Trigonal HfZrH4 from first principles

The starting structure is that of ZrH2 (Fm-3m), with half of the Zr replaced by Hf in one ordered arrangement.

We optimised the atoms and lattice with plane-wave r2SCAN in our DFT code, keeping the symmetry. For comparison we relaxed it with the machine-learned potential PET-MAD-S 1.6.

Computing times, on virtual CPUs of a shared Intel Xeon (Granite Rapids) server
Method | k-points | One run
r2SCAN (our DFT code) | 14×14×14 | 97 s on 2 CPUs
r2SCAN (VASP) | 14×14×14 | not given
r2SCAN+SOC (our DFT code) | 14×14×14 | 6.3 min on 2 CPUs
PET-MAD-S 1.6 | n/a | under 1 s on 1 CPU
One run is the wall time to compute the 6-atom cell from scratch, at fixed geometry with those k-points, plus any analysis of its bands, orbitals and charges, which differs between methods.

A machine-learned potential finds that this structure, once disturbed, distorts and gains at least 8 meV per atom. The density of states is a broadened average over interpolated bands, and can be 20% or more from the value at the Fermi level itself.

The crystal is trigonal (R-3m). Its primitive cell in POSCAR format:
HfZrH4
1.0
-3.291 0 0
1.6455 -2.8501 0
1.6455 0.95 5.7148
H Zr Hf
4 1 1
Direct
0.2398 0.1199 0.3597
0.7509 0.3755 0.1264
0.2491 0.6245 0.8736
0.7602 0.8801 0.6403
0 0.5 0.5
0 0 0

Property | r2SCAN | PET-MAD-S 1.6
Formation energy (eV/atom) | −0.580 | −0.558
Volume per atom (Å³) | 8.93 | 9.00
Bulk modulus (GPa) | n/a | 105
Density of states within 0.4 eV of E_F (states/eV per atom) | 0.26 | n/a

It has no band gap in r2SCAN, and the states at the Fermi level are mainly Zr d and Hf d.

At 0 K, PET-MAD-S 1.6 finds no imaginary vibration in a supercell of 24 atoms.